Relaxed structures: GaAl4N5

One point defect at a time was put into GaAl4N5: N vacancy (site 2 of 5); N-on-Al antisite (site 1 of 4); Ga vacancy. The perfect cell has 50 atoms. Its lattice was held, and the atoms relaxed.

GaAl4N5 (Cm), relaxed in HSE06:
{"group": "Cm", "cell": {"a": 10.3, "b": 3.107, "c": 7.606, "beta": 119.55}, "sites": [["Al", "2a", 0.0012, 0, 0.0031], ["Al", "2a", 0.0983, 0.5, 0.3987], ["Al", "2a", 0.2015, 0, 0.8013], ["Al", "2a", 0.2987, 0.5, 0.1967], ["Ga", "2a", 0.4002, 0, 0.6001], ["N", "2a", 0.1056, 0.5, 0.6516], ["N", "2a", 0.1992, 0, 0.0486], ["N", "2a", 0.2947, 0.5, 0.4415], ["N", "2a", 0.4017, 0, 0.8576], ["N", "2a", 0.4989, 0.5, 0.2508]]}

GaAl4N5 (Cm), relaxed in PBEsol:
{"group": "Cm", "cell": {"a": 10.323, "b": 3.114, "c": 7.623, "beta": 119.56}, "sites": [["Al", "2a", 0.2011, 0, 0.8032], ["Al", "2a", 0.2987, 0.5, 0.1988], ["Al", "2a", 0.4017, 0, 0.6013], ["Al", "2a", 0.4988, 0.5, 0.9971], ["Ga", "2a", 0.0998, 0.5, 0.3998], ["N", "2a", 0.001, 0, 0.7493], ["N", "2a", 0.0985, 0.5, 0.1428], ["N", "2a", 0.2051, 0, 0.5581], ["N", "2a", 0.3006, 0.5, 0.9513], ["N", "2a", 0.3947, 0, 0.3484]]}

A neutral N vacancy (site 2 of 5) in GaAl4N5 (Cm), 50-atom cell, spin-polarized, relaxed in HSE06:
49
Lattice="3.7481 0 -6.6182 -6.5515 0 -6.6139 -5.1498 7.7664 0.0022" pbc="T T T"
Al -2.807 0.006 -13.208
N -3.736 0.014 -11.557
N -3.736 3.092 -11.557
Al -3.267 1.553 -10.558
N -6.576 6.143 -10.315
Ga -0.973 0.011 -9.35
Ga -6.082 1.553 -9.258
Ga -6.076 4.635 -9.248
N 0.974 0.002 -8.931
N -4.143 1.553 -8.903
N -4.155 4.655 -8.91
N -9.305 6.218 -8.908
Al 1.402 1.553 -7.943
Al -3.717 3.108 -7.92
Al -8.889 4.652 -7.93
Al -3.739 6.221 -7.932
Al -8.867 7.765 -7.918
N -1.869 0.001 -7.569
N -7.037 1.553 -7.559
N -1.869 3.105 -7.569
N -1.883 6.222 -7.551
N -7.033 4.651 -7.549
Al -1.393 1.553 -6.61
Al -6.555 3.1 -6.59
Al -1.395 4.66 -6.602
Al -6.545 6.213 -6.6
N -4.687 0.012 -6.273
N 0.473 1.553 -6.293
N -4.687 3.095 -6.273
N 0.474 4.654 -6.296
N -4.675 6.219 -6.294
Al 0.941 0.006 -5.311
Al -4.198 1.553 -5.288
Al 0.941 3.101 -5.311
Al -4.213 4.668 -5.305
Al -9.363 6.204 -5.303
N -2.356 1.553 -4.952
N -2.355 4.661 -4.963
N -7.505 6.212 -4.961
Al -1.889 3.111 -3.977
Al -7.027 4.667 -3.968
Al -1.877 6.206 -3.97
Al -7.039 7.762 -3.975
N -0.021 0.014 -3.695
N -0.021 3.092 -3.695
N -5.175 4.73 -3.699
Ga -4.721 3.096 -2.732
Ga -4.675 6.238 -2.631
N -2.774 3.105 -2.313

A neutral N vacancy (site 2 of 5) in GaAl4N5 (Cm), 50-atom cell, spin-polarized, relaxed in PBEsol:
49
Lattice="3.757 0 -6.6326 -6.5659 0 -6.6275 -5.1614 7.7851 0.0025" pbc="T T T"
Al -2.811 0.006 -13.239
N -3.742 0.014 -11.582
N -3.742 3.1 -11.582
Al -3.272 1.557 -10.581
Al -3.286 4.677 -10.608
N -6.589 6.164 -10.333
Ga -0.975 0.022 -9.371
Ga -6.095 1.557 -9.277
Ga -6.09 4.649 -9.266
N 0.973 0.003 -8.95
N -4.155 1.557 -8.922
N -4.167 4.667 -8.929
N -9.329 6.232 -8.926
Al 1.405 1.557 -7.96
Al -3.727 3.115 -7.938
Al -3.75 6.236 -7.949
Al -8.888 7.784 -7.935
N -1.873 0.003 -7.588
N -7.051 1.557 -7.577
N -1.873 3.111 -7.588
N -7.049 4.663 -7.568
N -1.888 6.237 -7.57
Al -1.396 1.557 -6.624
Al -6.568 3.108 -6.606
Al -1.396 4.671 -6.619
Al -6.557 6.229 -6.616
N -4.696 0.011 -6.285
N 0.475 1.557 -6.304
N -4.696 3.103 -6.285
N 0.477 4.666 -6.307
N -4.685 6.233 -6.305
Al 0.945 0.005 -5.321
Al -4.208 1.557 -5.296
Al 0.945 3.109 -5.321
Al -4.22 4.679 -5.315
Al -9.382 6.22 -5.313
N -2.359 1.557 -4.962
N -2.358 4.673 -4.975
N -7.519 6.226 -4.972
Al -1.893 3.119 -3.985
Al -1.882 6.222 -3.978
Al -7.055 7.78 -3.982
N -0.02 0.012 -3.699
N -0.02 3.102 -3.699
N -5.185 4.735 -3.703
Ga -4.732 3.092 -2.738
Ga -4.685 6.25 -2.636
N -2.784 3.111 -2.318
Al -2.345 4.663 -1.319

A neutral N vacancy (site 2 of 5) in GaAl4N5 (Cm), 50-atom cell, spin-polarized, relaxed in r2SCAN:
49
Lattice="3.7511 0 -6.6241 -6.5572 0 -6.62 -5.1542 7.7726 0.002" pbc="T T T"
Al -2.808 0.006 -13.221
N -3.739 0.013 -11.567
N -3.739 3.096 -11.567
Al -3.274 1.555 -10.567
N -6.583 6.148 -10.325
Ga -0.976 0.02 -9.363
Ga -6.089 1.555 -9.265
Ga -6.082 4.64 -9.255
N 0.975 0.001 -8.939
N -4.148 1.555 -8.91
N -4.159 4.659 -8.918
N -9.313 6.223 -8.916
Al 1.402 1.555 -7.951
Al -3.721 3.111 -7.928
Al -3.744 6.226 -7.94
Al -8.875 7.771 -7.926
N -1.872 0.001 -7.576
N -7.044 1.555 -7.564
N -1.872 3.108 -7.576
N -7.04 4.654 -7.555
N -1.886 6.227 -7.557
Al -1.393 1.555 -6.618
Al -6.559 3.103 -6.597
Al -1.395 4.663 -6.61
Al -6.55 6.219 -6.608
N -4.69 0.011 -6.278
N 0.474 1.555 -6.298
N -4.69 3.098 -6.278
N 0.475 4.658 -6.301
N -4.679 6.224 -6.299
Al 0.942 0.006 -5.315
Al -4.198 1.555 -5.294
Al 0.942 3.103 -5.315
Al -4.215 4.673 -5.309
Al -9.37 6.208 -5.307
N -2.355 1.555 -4.957
N -2.356 4.664 -4.968
N -7.51 6.217 -4.966
Al -1.891 3.114 -3.98
Al -7.033 4.672 -3.971
Al -1.879 6.21 -3.973
Al -7.045 7.768 -3.978
N -0.021 0.014 -3.698
N -0.021 3.095 -3.698
N -5.179 4.734 -3.703
Ga -4.727 3.09 -2.739
Ga -4.679 6.241 -2.633
N -2.776 3.108 -2.315
Al -2.341 4.656 -1.318

A neutral N-on-Al antisite (site 1 of 4) in GaAl4N5 (Cm), 50-atom cell, spin-polarized, relaxed in PBEsol (doubtful):
50
Lattice="3.757 0 -6.6326 -6.5659 0 -6.6275 -5.1614 7.7851 0.0025" pbc="T T T"
N -3.762 3.095 -11.596
Al -3.302 1.537 -10.601
N -1.431 1.58 -10.32
N -6.592 6.205 -10.318
Ga -0.963 0 -9.307
Ga -6.081 4.662 -9.266
N 0.952 0 -8.992
N -4.17 1.578 -8.897
N -4.139 4.689 -8.928
N -9.331 6.207 -8.894
Al 1.376 1.506 -7.978
Al -3.785 6.279 -7.975
Al -3.721 0 -7.924
Al -3.738 3.133 -7.924
Al -8.899 4.652 -7.921
N -1.851 0 -7.588
N -1.875 3.204 -7.563
N -7.036 4.581 -7.56
N -1.881 6.533 -7.577
Al -1.41 1.585 -6.62
Al -6.55 3.008 -6.576
Al -1.389 4.778 -6.579
Al -6.571 6.2 -6.617
N -4.478 0 -6.267
N 0.471 1.564 -6.33
N -4.696 3.108 -6.291
N 0.465 4.678 -6.293
N -4.69 6.221 -6.328
Al 0.93 0 -5.339
Al -4.216 1.545 -5.316
Al 0.941 3.108 -5.327
Al -4.221 4.677 -5.324
Al -9.378 6.24 -5.314
N -2.338 1.588 -4.968
N -2.358 4.69 -4.966
N -7.499 6.197 -4.965
N 2.652 0 -4.758
Al -1.917 0 -4.024
Al -1.871 3.124 -3.987
Al -7.033 4.661 -3.985
Al -1.898 6.248 -3.971
N -0.068 0 -3.734
N -0.003 3.099 -3.679
N -5.164 4.686 -3.676
Ga 0.51 1.505 -2.704
Ga -4.651 6.28 -2.701
Ga -4.677 3.123 -2.636
N -2.735 3.097 -2.298
N -0.476 1.252 -0.947
N -0.143 0 -0.264

A neutral N-on-Al antisite (site 1 of 4) in GaAl4N5 (Cm), 50-atom cell, spin-polarized, relaxed in r2SCAN:
50
Lattice="3.7511 0 -6.6241 -6.5572 0 -6.62 -5.1542 7.7726 0.002" pbc="T T T"
N -6.094 4.673 -12.906
N -3.756 3.088 -11.582
Al -3.29 1.538 -10.586
Al -8.444 6.235 -10.584
N -1.427 1.577 -10.306
N -6.581 6.196 -10.304
Ga -0.963 0 -9.288
Ga -6.075 4.652 -9.254
N 0.952 0 -8.972
N -4.153 1.571 -8.889
N -4.135 4.676 -8.916
N -9.307 6.201 -8.887
Al 1.361 1.511 -7.961
Al -3.793 6.262 -7.959
Al -3.725 0 -7.906
Al -3.732 3.124 -7.914
Al -8.886 4.649 -7.912
N -1.855 0 -7.569
N -1.9 6.48 -7.597
N -1.874 3.193 -7.549
N -7.028 4.579 -7.547
Al -1.409 1.579 -6.603
Al -6.542 3.01 -6.57
Al -1.388 4.762 -6.572
Al -6.563 6.194 -6.601
N 0.467 1.56 -6.315
N -4.69 3.099 -6.284
N -4.687 6.213 -6.313
N -4.475 0 -6.242
Al 0.941 0 -5.331
Al -4.208 1.545 -5.302
Al 0.94 3.104 -5.32
Al -4.215 4.668 -5.318
Al -9.362 6.228 -5.3
N -2.334 1.584 -4.955
N -2.353 4.684 -4.96
N -7.488 6.189 -4.953
N 2.674 0 -4.76
Al -1.903 0 -4.009
Al -1.869 3.119 -3.98
Al -7.023 4.653 -3.978
N -0.053 0 -3.728
N -0.004 3.096 -3.68
N -5.158 4.676 -3.678
Ga 0.517 1.51 -2.695
Ga -4.637 6.263 -2.693
Ga -4.672 3.12 -2.632
N -2.732 3.096 -2.294
N -0.497 1.293 -0.975
N -0.193 0 -0.356

A neutral Ga vacancy in GaAl4N5 (Cm), 50-atom cell, spin-polarized, relaxed in HSE06:
49
Lattice="3.7481 0 -6.6182 -6.5515 0 -6.6139 -5.1498 7.7664 0.0022" pbc="T T T"
Al -2.808 0 -13.213
N -3.759 3.108 -11.571
Al -3.314 1.539 -10.594
Al -3.283 4.654 -10.588
N -1.463 1.675 -10.403
N -6.613 6.092 -10.4
Ga -0.919 3.094 -9.24
Ga -6.069 4.672 -9.238
N 1.161 0 -8.889
N -4.169 1.554 -8.925
N -4.155 4.652 -8.916
N -9.319 6.212 -8.923
Al -3.743 0 -7.959
Al 1.411 1.575 -7.919
Al -3.727 3.1 -7.933
Al -8.877 4.666 -7.93
Al -3.739 6.191 -7.917
N -7.029 1.557 -7.551
N -1.878 3.113 -7.555
N -7.028 4.653 -7.553
N -1.879 6.209 -7.553
N -1.961 0 -7.409
Al -1.383 1.576 -6.597
Al -6.547 3.102 -6.586
Al -1.397 4.665 -6.588
Al -6.533 6.19 -6.595
N -4.683 0 -6.309
N 0.471 1.565 -6.288
N -4.676 3.103 -6.299
N 0.473 4.663 -6.301
N -4.678 6.202 -6.286
Al 0.928 0 -5.323
Al -4.188 1.536 -5.338
Al 0.937 3.118 -5.308
Al -4.213 4.648 -5.306
Al -9.337 6.23 -5.335
N 2.782 0 -4.966
N -2.345 1.562 -4.957
N -2.358 4.658 -4.955
N -7.495 6.205 -4.955
Al -1.89 0 -4.002
Al -1.882 3.112 -3.972
Al -1.912 6.228 -3.978
N -0.022 0 -3.7
N -0.022 3.114 -3.689
N -5.171 4.653 -3.686
Ga 0.458 1.554 -2.645
Ga -4.692 6.212 -2.643
N -2.754 3.114 -2.3

A neutral Ga vacancy in GaAl4N5 (Cm), 50-atom cell, spin-polarized, relaxed in PBEsol:
49
Lattice="3.757 0 -6.6326 -6.5659 0 -6.6275 -5.1614 7.7851 0.0025" pbc="T T T"
Al -2.814 0 -13.243
N -3.767 3.117 -11.597
Al -3.315 1.543 -10.615
Al -3.291 4.664 -10.61
N -1.466 1.685 -10.422
N -6.627 6.1 -10.42
Ga -0.923 3.097 -9.264
Ga -6.085 4.688 -9.261
N 1.17 0 -8.907
N -4.181 1.557 -8.944
N -4.168 4.662 -8.935
N -9.342 6.228 -8.941
Al -3.748 0 -7.972
Al -3.736 3.106 -7.952
Al 1.411 1.575 -7.941
Al -8.897 4.679 -7.949
Al -3.75 6.21 -7.938
N -7.042 1.561 -7.569
N -1.882 3.121 -7.575
N -7.043 4.664 -7.572
N -1.881 6.224 -7.572
N -1.969 0 -7.422
Al -1.388 1.574 -6.616
Al -6.561 3.112 -6.601
Al -1.4 4.673 -6.603
Al -6.549 6.211 -6.614
N -4.696 0 -6.317
N 0.473 1.568 -6.301
N -4.686 3.112 -6.312
N 0.475 4.673 -6.315
N -4.688 6.217 -6.299
Al 0.933 0 -5.336
Al -4.199 1.54 -5.342
Al 0.939 3.124 -5.32
Al -4.223 4.661 -5.317
Al -9.36 6.245 -5.339
N 2.791 0 -4.977
N -2.349 1.566 -4.966
N -2.362 4.668 -4.967
N -7.511 6.219 -4.964
Al -1.896 0 -4.006
Al -1.887 3.121 -3.98
Al -1.91 6.242 -3.985
N -0.019 0 -3.704
N -0.021 3.117 -3.694
N -5.182 4.668 -3.691
Ga 0.463 1.557 -2.648
Ga -4.699 6.228 -2.645
N -2.764 3.123 -2.305

A neutral Ga vacancy in GaAl4N5 (Cm), 50-atom cell, spin-polarized, relaxed in r2SCAN:
49
Lattice="3.7511 0 -6.6241 -6.5572 0 -6.62 -5.1542 7.7726 0.002" pbc="T T T"
Al -2.81 0 -13.226
N -3.762 3.111 -11.582
Al -3.315 1.54 -10.603
Al -3.287 4.658 -10.598
N -1.466 1.681 -10.412
N -6.62 6.092 -10.41
Ga -0.921 3.095 -9.249
Ga -6.075 4.677 -9.247
N 1.165 0 -8.897
N -4.172 1.555 -8.933
N -4.159 4.656 -8.924
N -9.326 6.218 -8.931
Al -3.746 0 -7.965
Al 1.41 1.574 -7.929
Al -3.731 3.102 -7.941
Al -8.886 4.671 -7.939
Al -3.744 6.199 -7.927
N -7.036 1.558 -7.558
N -1.881 3.116 -7.562
N -7.035 4.657 -7.56
N -1.881 6.214 -7.56
N -1.966 0 -7.412
Al -1.384 1.575 -6.606
Al -6.552 3.105 -6.593
Al -1.398 4.667 -6.595
Al -6.539 6.197 -6.604
N -4.688 0 -6.312
N 0.472 1.565 -6.294
N -4.68 3.106 -6.305
N 0.474 4.666 -6.307
N -4.682 6.207 -6.292
Al 0.931 0 -5.329
Al -4.192 1.538 -5.339
Al 0.938 3.12 -5.313
Al -4.216 4.653 -5.311
Al -9.346 6.235 -5.337
N 2.786 0 -4.97
N -2.347 1.563 -4.962
N -2.359 4.662 -4.96
N -7.501 6.21 -4.96
Al -1.893 0 -4.004
Al -1.884 3.115 -3.976
Al -1.912 6.232 -3.981
N -0.022 0 -3.704
N -0.022 3.114 -3.693
N -5.176 4.658 -3.69
Ga 0.46 1.555 -2.646
Ga -4.694 6.218 -2.644
N -2.756 3.117 -2.302
